Relaxed structures: Sr2PbTiO6

In Sr2PbTiO6, one Ti atom in 4 was replaced by V or Ta. All runs used one cell of 40 atoms, in which the atoms and the lattice relaxed.

V substituting for Ti in Sr2PbTiO6 (P4mm), 1 in 4, relaxed in PBE (VASP):
{"group": "I4mm", "cell": {"a": 7.855, "c": 19.617}, "sites": [["O", "2a", 0, 0, 0.2209], ["O", "2a", 0, 0, 0.4956], ["O", "2a", 0, 0, 0.723], ["O", "2a", 0, 0, 0.9966], ["O", "4b", 0, 0.5, 0.2229], ["O", "4b", 0, 0.5, 0.497], ["O", "8d", 0, 0.2407, 0.1171], ["O", "8d", 0, 0.2495, 0.8446], ["O", "8d", 0, 0.25, 0.3425], ["O", "8d", 0, 0.2518, 0.6148], ["Pb", "2a", 0, 0, 0.3871], ["Pb", "2a", 0, 0, 0.8886], ["Pb", "4b", 0, 0.5, 0.3878], ["Sr", "8c", 0.2468, 0.2468, 0.7622], ["Sr", "8c", 0.2491, 0.2491, 0.0334], ["Ti", "2a", 0, 0, 0.6339], ["Ti", "4b", 0, 0.5, 0.1344], ["V", "2a", 0, 0, 0.1358]]}

Ta substituting for Ti in Sr2PbTiO6 (P4mm), 1 in 4, relaxed in PBE (VASP):
{"group": "I4mm", "cell": {"a": 7.951, "c": 19.387}, "sites": [["O", "2a", 0, 0, 0.0056], ["O", "2a", 0, 0, 0.2216], ["O", "2a", 0, 0, 0.495], ["O", "2a", 0, 0, 0.7251], ["O", "4b", 0, 0.5, 0.2225], ["O", "4b", 0, 0.5, 0.4973], ["O", "8d", 0, 0.2492, 0.8477], ["O", "8d", 0, 0.2498, 0.6153], ["O", "8d", 0, 0.2509, 0.113], ["O", "8d", 0, 0.2509, 0.3434], ["Pb", "2a", 0, 0, 0.3844], ["Pb", "2a", 0, 0, 0.8923], ["Pb", "4b", 0, 0.5, 0.3875], ["Sr", "8c", 0.243, 0.243, 0.5314], ["Sr", "8c", 0.2468, 0.2468, 0.7637], ["Ta", "2a", 0, 0, 0.1267], ["Ti", "2a", 0, 0, 0.6352], ["Ti", "4b", 0, 0.5, 0.1329]]}
